TaWReAsP2 (Cm)

This crystal was built from TaWMoP3 (Amm2; itself made from MoP by substitution) by replacing 33.3% of the P by As in an ordered pattern, then replacing Mo by Re.

Method
LDA: plane-wave DFT (GPAW), gave the structure
MACE-MPA-0: machine-learned potential, relaxed for itself

Computing times, on virtual CPUs of a shared server
Method | k-points | One run
LDA (GPAW) | 7×7×4 | 2.8 min on 8 CPUs
SCAN (VASP) | 7×7×4 | not given
MACE-MPA-0 | n/a | 1 s on 1 CPU
One run is the wall time to compute the 12-atom cell from scratch, at fixed geometry with those k-points, plus any analysis of its bands, orbitals and charges, which differs between methods.

The density of states is a broadened average over interpolated bands, and can be 20% or more from the value at the Fermi level itself. The formation energy's elemental references include orthorhombic P.

Structure
data_TaWReAsP2
_symmetry_space_group_name_H-M 'Cm'
_symmetry_Int_Tables_number 8
_cell_length_a 6.482
_cell_length_b 6.497
_cell_length_c 8.552
_cell_angle_alpha 90
_cell_angle_beta 100.93
_cell_angle_gamma 90
loop_
_atom_site_label
_atom_site_fract_x
_atom_site_fract_y
_atom_site_fract_z
P1 0.2908 0 0.2276
P2 0.8237 0 0.2278
As1 0.1374 0 0.5393
P3 0.635 0 0.5524
As2 0.4729 0 0.8926
P4 0.9744 0 0.8959
Re1 0.0812 0.2731 0.3233
Ta1 0.4157 0.2552 0.6654
W1 0.2527 0.2503 0.0102

Properties
Method | Formation energy (eV/atom) | Volume per atom (Å³) | Density of states within 0.4 eV of E_F (states/eV per atom)
LDA | −0.405 | 14.74 | 0.50
MACE-MPA-0 | −0.333 | 14.94 | n/a

It has no band gap in LDA, and the states at the Fermi level are mainly Re d and W d.

Stability
At 0 K, MACE-MPA-0 finds it unstable, with imaginary vibration at the zone centre (down to 50i cm⁻¹).